Relaxed structures: CaMoO4

In CaMoO4, one Ca atom in 8 was replaced by Mg, Ba or Lu. All runs used one cell of 48 atoms, in which the atoms and the lattice relaxed.

Mg substituting for Ca in CaMoO4 (I41/a), 1 in 8, relaxed in r2SCAN:
{"group": "I-4", "cell": {"a": 7.349, "c": 22.556}, "sites": [["Ca", "2a", 0, 0, 0], ["Ca", "2c", 0, 0.5, 0.25], ["Ca", "2d", 0, 0.5, 0.75], ["Ca", "8g", 0.2486, 0.7503, 0.3762], ["Mg", "2b", 0, 0, 0.5], ["Mo", "4e", 0, 0, 0.2501], ["Mo", "4f", 0, 0.5, 0.5003], ["Mo", "8g", 0.2457, 0.7531, 0.6213], ["O", "8g", 0.0386, 0.3034, 0.0436], ["O", "8g", 0.0415, 0.2959, 0.5408], ["O", "8g", 0.0486, 0.8019, 0.2924], ["O", "8g", 0.0488, 0.8036, 0.7927], ["O", "8g", 0.0488, 0.1941, 0.4214], ["O", "8g", 0.0503, 0.2106, 0.9198], ["O", "8g", 0.0534, 0.706, 0.6662], ["O", "8g", 0.0588, 0.7014, 0.1648]]}

Mg substituting for Ca in CaMoO4 (I41/a), 1 in 8, relaxed in PBEsol:
{"group": "I-4", "cell": {"a": 7.321, "c": 22.407}, "sites": [["Ca", "2a", 0, 0, 0], ["Ca", "2c", 0, 0.5, 0.25], ["Ca", "2d", 0, 0.5, 0.75], ["Ca", "8g", 0.2486, 0.7503, 0.3762], ["Mg", "2b", 0, 0, 0.5], ["Mo", "4e", 0, 0, 0.2502], ["Mo", "4f", 0, 0.5, 0.5004], ["Mo", "8g", 0.2458, 0.7531, 0.6211], ["O", "8g", 0.0376, 0.3026, 0.044], ["O", "8g", 0.0407, 0.2951, 0.5415], ["O", "8g", 0.0475, 0.1946, 0.4219], ["O", "8g", 0.0485, 0.8009, 0.2928], ["O", "8g", 0.0488, 0.8028, 0.793], ["O", "8g", 0.049, 0.2112, 0.9202], ["O", "8g", 0.0529, 0.7064, 0.6665], ["O", "8g", 0.0581, 0.7019, 0.1651]]}

Mg substituting for Ca in CaMoO4 (I41/a), 1 in 8, relaxed in HSE06:
{"group": "I-4", "cell": {"a": 7.37, "c": 22.685}, "sites": [["Ca", "2a", 0, 0, 0], ["Ca", "2c", 0, 0.5, 0.25], ["Ca", "2d", 0, 0.5, 0.75], ["Ca", "8g", 0.2486, 0.7504, 0.3763], ["Mg", "2b", 0, 0, 0.5], ["Mo", "4e", 0, 0, 0.2501], ["Mo", "4f", 0, 0.5, 0.5001], ["Mo", "8g", 0.2456, 0.7531, 0.6211], ["O", "8g", 0.0409, 0.3057, 0.0431], ["O", "8g", 0.0434, 0.2996, 0.5405], ["O", "8g", 0.0503, 0.8047, 0.2918], ["O", "8g", 0.0505, 0.8063, 0.7922], ["O", "8g", 0.0519, 0.1925, 0.4212], ["O", "8g", 0.0531, 0.2081, 0.9192], ["O", "8g", 0.0558, 0.7044, 0.6654], ["O", "8g", 0.0617, 0.6991, 0.164]]}

Ba substituting for Ca in CaMoO4 (I41/a), 1 in 8, relaxed in r2SCAN:
{"group": "I-4", "cell": {"a": 7.464, "c": 23.131}, "sites": [["Ba", "2b", 0, 0, 0.5], ["Ca", "2a", 0, 0, 0], ["Ca", "2c", 0, 0.5, 0.25], ["Ca", "2d", 0, 0.5, 0.75], ["Ca", "8g", 0.2473, 0.2482, 0.1272], ["Mo", "4e", 0, 0, 0.2498], ["Mo", "4f", 0, 0.5, 0.5024], ["Mo", "8g", 0.2447, 0.754, 0.1304], ["O", "8g", 0.0415, 0.8035, 0.7919], ["O", "8g", 0.0425, 0.806, 0.2921], ["O", "8g", 0.0473, 0.7073, 0.1714], ["O", "8g", 0.0535, 0.7019, 0.6692], ["O", "8g", 0.0545, 0.3162, 0.5472], ["O", "8g", 0.0584, 0.3061, 0.0383], ["O", "8g", 0.0589, 0.1936, 0.9136], ["O", "8g", 0.0594, 0.2192, 0.4114]]}

Ba substituting for Ca in CaMoO4 (I41/a), 1 in 8, relaxed in PBEsol:
{"group": "I-4", "cell": {"a": 7.429, "c": 22.962}, "sites": [["Ba", "2b", 0, 0, 0.5], ["Ca", "2a", 0, 0, 0], ["Ca", "2c", 0, 0.5, 0.25], ["Ca", "2d", 0, 0.5, 0.75], ["Ca", "8g", 0.2473, 0.2482, 0.1272], ["Mo", "4e", 0, 0, 0.2496], ["Mo", "4f", 0, 0.5, 0.5021], ["Mo", "8g", 0.2448, 0.7542, 0.1306], ["O", "8g", 0.0405, 0.8022, 0.7924], ["O", "8g", 0.0415, 0.8051, 0.2925], ["O", "8g", 0.046, 0.7079, 0.1719], ["O", "8g", 0.0518, 0.7024, 0.6695], ["O", "8g", 0.0543, 0.3149, 0.5474], ["O", "8g", 0.058, 0.1939, 0.914], ["O", "8g", 0.0583, 0.3048, 0.0388], ["O", "8g", 0.0588, 0.2197, 0.4118]]}

Ba substituting for Ca in CaMoO4 (I41/a), 1 in 8, relaxed in HSE06:
{"group": "I-4", "cell": {"a": 7.482, "c": 23.297}, "sites": [["Ba", "2b", 0, 0, 0.5], ["Ca", "2a", 0, 0, 0], ["Ca", "2c", 0, 0.5, 0.25], ["Ca", "2d", 0, 0.5, 0.75], ["Ca", "8g", 0.2477, 0.2484, 0.1274], ["Mo", "4e", 0, 0, 0.2497], ["Mo", "4f", 0, 0.5, 0.5032], ["Mo", "8g", 0.2448, 0.7532, 0.1302], ["O", "8g", 0.0443, 0.8065, 0.7914], ["O", "8g", 0.0452, 0.8086, 0.2913], ["O", "8g", 0.05, 0.7049, 0.1706], ["O", "8g", 0.0561, 0.3171, 0.5468], ["O", "8g", 0.0573, 0.7001, 0.6689], ["O", "8g", 0.0586, 0.3095, 0.0374], ["O", "8g", 0.0608, 0.2154, 0.4107], ["O", "8g", 0.0619, 0.1928, 0.9132]]}

Lu substituting for Ca in CaMoO4 (I41/a), 1 in 8, spin-polarized, relaxed in r2SCAN:
{"group": "I-4", "cell": {"a": 7.359, "c": 22.632}, "sites": [["Ca", "2a", 0, 0, 0], ["Ca", "2c", 0, 0.5, 0.25], ["Ca", "2d", 0, 0.5, 0.75], ["Ca", "8g", 0.2489, 0.2497, 0.1236], ["Lu", "2b", 0, 0, 0.5], ["Mo", "4e", 0, 0, 0.2502], ["Mo", "4f", 0, 0.5, 0.5001], ["Mo", "8g", 0.2467, 0.7517, 0.6229], ["O", "8g", 0.0384, 0.2999, 0.0431], ["O", "8g", 0.0438, 0.2872, 0.5389], ["O", "8g", 0.0471, 0.802, 0.2925], ["O", "8g", 0.0472, 0.8034, 0.7926], ["O", "8g", 0.0473, 0.1958, 0.419], ["O", "8g", 0.0508, 0.2148, 0.9191], ["O", "8g", 0.0523, 0.7054, 0.6665], ["O", "8g", 0.0569, 0.7041, 0.1657]]}

Lu substituting for Ca in CaMoO4 (I41/a), 1 in 8, spin-polarized, relaxed in PBEsol:
{"group": "I-4", "cell": {"a": 7.33, "c": 22.468}, "sites": [["Ca", "2a", 0, 0, 0], ["Ca", "2c", 0, 0.5, 0.25], ["Ca", "2d", 0, 0.5, 0.75], ["Ca", "8g", 0.2492, 0.2497, 0.1242], ["Lu", "2b", 0, 0, 0.5], ["Mo", "4e", 0, 0, 0.2502], ["Mo", "4f", 0, 0.5, 0.5003], ["Mo", "8g", 0.2466, 0.7517, 0.6229], ["O", "8g", 0.0379, 0.3005, 0.0435], ["O", "8g", 0.0436, 0.2874, 0.5394], ["O", "8g", 0.0461, 0.8006, 0.2928], ["O", "8g", 0.0462, 0.1958, 0.4195], ["O", "8g", 0.0462, 0.8022, 0.7929], ["O", "8g", 0.0496, 0.2155, 0.9198], ["O", "8g", 0.0506, 0.7058, 0.6668], ["O", "8g", 0.0551, 0.7044, 0.1658]]}

Lu substituting for Ca in CaMoO4 (I41/a), 1 in 8, spin-polarized, relaxed in HSE06:
{"group": "I-4", "cell": {"a": 7.374, "c": 22.797}, "sites": [["Ca", "2a", 0, 0, 0], ["Ca", "2c", 0, 0.5, 0.25], ["Ca", "2d", 0, 0.5, 0.75], ["Ca", "8g", 0.2489, 0.2498, 0.1233], ["Lu", "2b", 0, 0, 0.5], ["Mo", "4e", 0, 0, 0.2502], ["Mo", "4f", 0, 0.5, 0.0003], ["Mo", "8g", 0.2465, 0.7517, 0.6227], ["O", "8g", 0.0404, 0.3011, 0.0425], ["O", "8g", 0.0444, 0.2895, 0.5382], ["O", "8g", 0.0491, 0.8046, 0.2918], ["O", "8g", 0.0492, 0.8059, 0.7919], ["O", "8g", 0.0496, 0.1947, 0.4185], ["O", "8g", 0.0531, 0.212, 0.9182], ["O", "8g", 0.0551, 0.7039, 0.6659], ["O", "8g", 0.06, 0.7022, 0.165]]}
